Relaxed structures from a DFT study of interstitial Ru in Nb2O5 (C2/c)

They can include metastable forms and reference structures, such as a clean host or a free molecule. Learned potentials proposed many of the starting structures, and made any amorphous part.

A periodic cell (Nb20O50Ru, charge +4, net moment 2 μB), relaxed in DD-RSH-CAM:
71
Lattice="6.3972 -7.3394 0.0298 -7.8231 -2.4465 5.3619 -4.9713 -7.3394 -5.4214" pbc="T T T"
O -5.352 -6.787 -4.071
Nb -3.56 -6.168 -4.065
Nb -0.748 -13.534 -4.038
Nb -3.455 -10.987 -4.045
O -1.804 -14.998 -3.371
O -1.758 -10.135 -3.376
O 2.176 -11.99 -2.833
O -4.247 -9.577 -2.8
O -0.759 -12.522 -2.567
O -7.172 -10.012 -2.606
O -0.772 -7.606 -2.56
O -3.247 -11.938 -1.996
O 3.18 -9.462 -2.007
O -3.231 -7.03 -2.014
O -6.043 -12.907 -1.503
Nb -1.371 -11.048 -1.386
Nb 2.182 -11.003 -1.38
Nb -7.85 -8.565 -1.381
Nb -4.283 -8.524 -1.366
O -6.063 -7.923 -1.383
Nb -1.467 -6.038 -1.432
O 0.342 -5.479 -1.364
O 0.372 -10.387 -1.348
Nb 2.124 -6.113 -1.291
Nb -4.12 -13.378 -1.179
O -2.482 -14.34 -0.705
O -8.846 -11.916 -0.677
O -2.397 -9.434 -0.68
O 3.967 -7.024 -0.651
O -2.426 -4.532 -0.749
O -4.941 -14.973 -0.135
O -4.899 -10.031 -0.084
O 1.465 -7.59 -0.098
O -4.878 -5.148 -0.129
O 1.464 -2.714 -0.103
O -1.482 -11.976 0.118
O -7.891 -9.513 0.096
O -1.371 -2.163 0.124
O -7.855 -14.415 0.164
O -1.382 -6.943 0.216
O -3.99 -12.579 0.643
O -10.351 -10.138 0.624
O -3.913 -7.682 0.646
O 2.451 -5.21 0.695
O -3.952 -2.751 0.67
Nb -2.217 -8.786 1.155
Nb -2.236 -3.461 1.244
O -6.789 -11.645 1.286
Nb -8.602 -11.003 1.32
O -0.392 -9.202 1.326
O -6.719 -6.752 1.307
Nb -4.941 -6.157 1.308
Nb -8.517 -6.146 1.336
Nb -5.044 -11.025 1.371
Nb 1.4 -8.548 1.394
O -0.388 -4.43 1.37
O -2.913 -5.245 1.918
O -3.139 -10.126 2.043
O -9.542 -7.668 1.991
Ru -1.074 -6.112 2.013
O 0.633 -6.996 2.509
O -5.636 -9.533 2.588
O -5.476 -4.663 2.577
O -2.086 -7.553 2.69
O -8.558 -5.149 2.774
O -4.597 -7.032 3.381
O -4.696 -2.089 3.352
Nb -2.864 -10.948 4.001
O -1.058 -10.389 3.99
Nb -5.664 -3.623 4.018
Nb -3.033 -6.131 4.139

A periodic cell (Nb20O50Ru, charge +3, atomic moments summing to 1 μB), relaxed in r2SCAN:
71
Lattice="6.3972 -7.3394 0.0298 -7.8231 -2.4465 5.3619 -4.9713 -7.3394 -5.4214" pbc="T T T"
Nb -0.741 -13.527 -4.112
Nb -3.584 -11.082 -4.088
O -5.352 -6.889 -4.111
Nb -3.573 -6.166 -4.084
O -1.725 -15.053 -3.423
O -1.712 -10.191 -3.391
O 2.151 -11.962 -2.895
O -4.235 -9.524 -2.923
O -7.067 -10.105 -2.542
O -0.729 -7.646 -2.486
O -0.655 -12.637 -2.39
O -3.205 -11.867 -2.028
O 3.169 -9.412 -2.004
O -3.237 -6.987 -2.029
Nb -1.459 -10.825 -1.453
Nb -4.277 -13.398 -1.408
O -6.037 -12.67 -1.374
Nb 2.168 -10.944 -1.375
O 0.353 -10.261 -1.379
Nb -7.875 -8.659 -1.433
Nb -4.185 -8.563 -1.389
O -6.003 -7.798 -1.435
O 0.333 -5.339 -1.372
Nb -1.442 -6.103 -1.311
Nb 2.098 -6.062 -1.332
O -2.355 -14.273 -0.734
O -8.854 -11.859 -0.736
O -2.43 -9.391 -0.674
O -2.487 -4.551 -0.701
O 3.943 -6.95 -0.648
Ru -6.813 -6.182 -0.642
O -5.005 -5.255 -0.298
O -4.862 -14.949 -0.218
O -4.978 -10.049 -0.232
O 1.419 -7.622 -0.202
O 1.418 -2.745 -0.192
O -1.362 -11.946 0.138
O -7.822 -14.358 0.228
O -7.817 -9.476 0.182
O -1.448 -7.061 0.232
O -1.444 -2.161 0.19
O -3.943 -12.57 0.689
O -10.348 -10.16 0.658
O -3.957 -7.717 0.714
O 2.452 -5.263 0.711
O -3.971 -2.842 0.656
O -6.76 -11.749 1.311
Nb -8.553 -11.022 1.313
Nb -5.003 -10.988 1.333
O -0.363 -9.336 1.35
Nb 1.413 -8.611 1.329
O -6.801 -6.855 1.254
O -0.376 -4.47 1.315
Nb -2.156 -3.716 1.306
Nb -2.133 -8.59 1.43
Nb -4.901 -6.181 1.398
Nb -8.729 -6.13 1.412
O -3.163 -10.147 2.011
O -9.574 -7.722 2.007
O -3.178 -5.262 1.988
O -5.694 -9.478 2.478
O 0.72 -7.063 2.499
O -5.718 -4.624 2.468
O -8.521 -5.178 2.92
O -2.127 -7.617 2.959
O -4.664 -6.966 3.382
O -4.663 -2.099 3.362
Nb -5.711 -3.663 4.016
Nb -2.857 -10.936 4.059
O -1.074 -10.223 4.056
Nb -2.853 -6.063 4.092
